Mn3CoRu5Bi3 (Imm2)

This crystal was derived from MnRu2Sb (Fm-3m) by replacing Sb by Bi, then replacing 16.7% of the Ru by Co in an ordered pattern.

Structure relaxed by r2SCAN in a DFT program. Relaxed separately: the hybrid HSE06 and PBEsol.

Computing times, on virtual CPUs of a shared AMD EPYC server
Method | k-points | One run
r2SCAN | 7×7×7 | 2.9 min on 4 CPUs
PBEsol | 7×7×7 | 3.2 min on 2 CPUs
HSE06 | 7×7×7 | 4.6 min on 16 CPUs
One run is the wall time to compute the 12-atom cell from scratch, at fixed geometry with those k-points, plus any analysis of its bands, orbitals and charges, which differs between methods.

The formation energy's elemental references include antiferromagnetic fcc Mn. HSE06 tends to make a metal's bands too wide and its moments too large, so a GGA is often nearer to measurement. The density of states is a broadened average over interpolated bands, and can be 20% or more from the value at the Fermi level itself. Bulk Mn3CoRu5Bi3 was computed with parallel spins. At its relaxed geometry under PBEsol, the lower of two antiparallel starts ends about 35 meV per magnetic atom higher, and no other order was tried.

The crystal is orthorhombic (Imm2). Its primitive cell in extended XYZ format, in Å:
12
Lattice="-3.1535 0 -3.1535 0 -6.3126 0 -6.3067 3.1563 3.1531" pbc="T T T"
Mn 0 -6.275 0
Mn -3.136 -3.177 -0.018
Mn -6.324 -0.02 0.017
Co -1.577 -4.727 -1.577
Ru -4.723 -1.581 -1.584
Ru -4.737 1.576 1.584
Ru -1.577 -1.597 -1.577
Ru -4.737 -4.727 -1.57
Ru -4.723 -1.571 1.569
Bi 0 -3.186 0
Bi -3.133 0.017 -0.02
Bi -6.327 -3.14 0.02

Method | Formation energy (eV/atom) | Spin moment per atom (μB) | Volume per atom (Å³) | Density of states within 0.4 eV of E_F (states/eV per atom)
r2SCAN | 0.135 | 1.12 | 15.69 | 0.49
HSE06 | −0.025 | 1.16 | 15.73 | 0.32
PBEsol | 0.291 | 1.09 | 15.28 | 0.56

It has no band gap in r2SCAN, and the states at the Fermi level are mainly Ru d. It has none in HSE06 either.

At 0 K, r2SCAN finds no imaginary vibration at the zone centre. In r2SCAN it is unstable against its elements.